Sr2CdC3N6 (C2/m)

This crystal was derived from CdCN2 (R-3m) by replacing 66.7% of the Cd by Sr in an ordered pattern.

Method
The geometry is from r2SCAN (VASP, 520 eV cutoff) under symmetry constraints. Single-point runs followed with the hybrid HSE06 (Quantum ESPRESSO).

Computing times, on virtual CPUs of a shared Intel Xeon server
Method | k-points | One run
r2SCAN (VASP) | 5×5×5 | not given
TPSS (VASP) | 5×5×5 | not given
TASK (VASP) | 5×5×5 | not given
DD-RSH-CAM (VASP) | 3×3×3 | not given
HSE06 (Quantum ESPRESSO) | 3×3×3 | 17 min on 16 CPUs
HSE06+BSE (VASP) | 5×5×5 | not given
One run is the wall time to compute the 12-atom cell from scratch, at fixed geometry with those k-points, plus any analysis of its bands, orbitals and charges, which differs between methods. One run of DD-RSH-CAM (VASP) leaves out the run for its permittivity. The time of a method with +BSE in its name includes its semilocal bands and screening, but not the run whose gap it borrows.

The HSE06 k-mesh misses a band edge, which was reached by a step of 0.09 eV along the r2SCAN bands. The formation energy's elemental references include diamond-cubic C. The thermal expansion is from quasi-harmonic theory to first order, for the perfect crystal. Against 74 measured crystals, r2SCAN's mean coefficient was typically 10% off, and one time in ten 30% or more. PBEsol's was no worse, at 9% and 21%. The phonons were computed in supercells, with k-meshes of their own. The learned potential's expansion is only a rough guide: typically 10% off PBEsol's, and at times a third or more.

Structure
The crystal is monoclinic (C2/m). Its primitive cell in extended XYZ format, in Å:
12
Lattice="-1.9312 -1.115 -4.9922 0.0078 6.6158 0.0133 5.7333 -3.3012 0.0133" pbc="T T T"
C 1.986 0.96 -2.483
C -0.004 4.405 -2.483
C 3.733 -2.066 -2.483
N 1.903 0.935 -3.711
N 0.096 4.463 -3.709
N 3.67 -2.125 -3.711
N -0.103 4.348 -1.256
N 3.816 -2.041 -1.255
N 2.049 1.019 -1.255
Sr 5.729 -3.293 0.013
Sr 1.921 3.302 0.013
Cd 3.825 0.004 0.013

Properties
Property | Method and value
Band gap (eV) | r2SCAN gives 3.26, HSE06 gives 4.05
Formation energy (eV/atom) | r2SCAN gives −0.705
Volume per atom (Å³) | r2SCAN gives 15.76
Mean linear thermal expansion coefficient at 300 K (10⁻⁶/K) | r2SCAN gives 8.79

In r2SCAN the gap is indirect; the valence edge is mainly N p; the conduction edge is mainly N s and Cd s. The hybrid DD-RSH-CAM in the program VASP disagrees on the band gap, giving 5.34 eV. Excitons were added by the Bethe-Salpeter equation (HSE06+BSE, in VASP), on r2SCAN bands moved rigidly to the gap of HSE06. A supercell's folded zone can make an indirect gap and its exciton count as direct. In tests, such excitons' binding energies lay 10 to 90% above those of published calculations. The ions are held still. In a polar crystal their screening weakens the real binding, at times severalfold if it is well under 1 eV. The equation's k-mesh and limited bands can put its refractive index 5% off, or 10% near the absorption edge. HSE06's gap is often 1 to 3 eV too narrow in a wide-gap crystal, and about 1 eV in a thin film, which puts the excitons too low by as much, and an index up to 15% too high. In HSE06+BSE, the lowest direct exciton's binding energy is 1.01 eV and the mean refractive index at 589 nm is 1.95. The binding energy counts from the smallest direct gap, and that exciton is dark or weak.

Stability
At 0 K, r2SCAN finds no imaginary vibration at the zone centre. Its r2SCAN energy of mixing from CdCN2 and SrCN2 in the R-3m structure is +11 meV/atom.